Crystal record: Cd2HfZrSi2 (P-3m1)

Cd2HfZrSi2 was modelled from Mg2HfZrSi2 (P-3m1; itself made from ZrBeSi by substitution) by replacing Mg by In, then replacing In by Cd.

VASP relaxed the cell in PBE, with PBE PAW potentials (Si, Zr_sv, Cd, Hf_pv), a 520 eV cutoff, Gaussian smearing of 0.1 eV. A copy was also relaxed with the machine-learned potential PET-OMat-S.

Computing times, on virtual CPUs of a shared server
Method | k-points | One run
PBE (VASP) | 9×9×6 | 2.5 min on 1 CPU
r2SCAN (VASP) | 9×9×6 | 6.7 min on 2 CPUs
PET-OMat-S | n/a | under 1 s on 1 CPU
One run is the wall time to compute the 6-atom cell from scratch, at fixed geometry with those k-points, plus any analysis of its bands, orbitals and charges, which differs between methods.

A machine-learned potential finds that this structure, once disturbed, distorts and gains at least 204 meV per atom. The density of states is a broadened average over interpolated bands, and can be 20% or more from the value at the Fermi level itself.

Method | Formation energy (eV/atom) | Volume per atom (Å³) | Density of states at E_F (states/eV per atom)
PBE | −0.030 | 18.84 | 0.73
PET-OMat-S | −0.051 | 18.83 | n/a

It has no band gap in PBE, and the states at the Fermi level are mainly Zr d and Hf d.

At 0 K, PET-OMat-S finds it unstable against strain.

Trigonal, P-3m1 (No. 164), with a = 4.541 Å, c = 6.329 Å
Cd 2d (1/3, 2/3, 0.253)
Si 2d (2/3, 1/3, 0.237)
Zr 1b (0, 0, 1/2)
Hf 1a (0, 0, 0)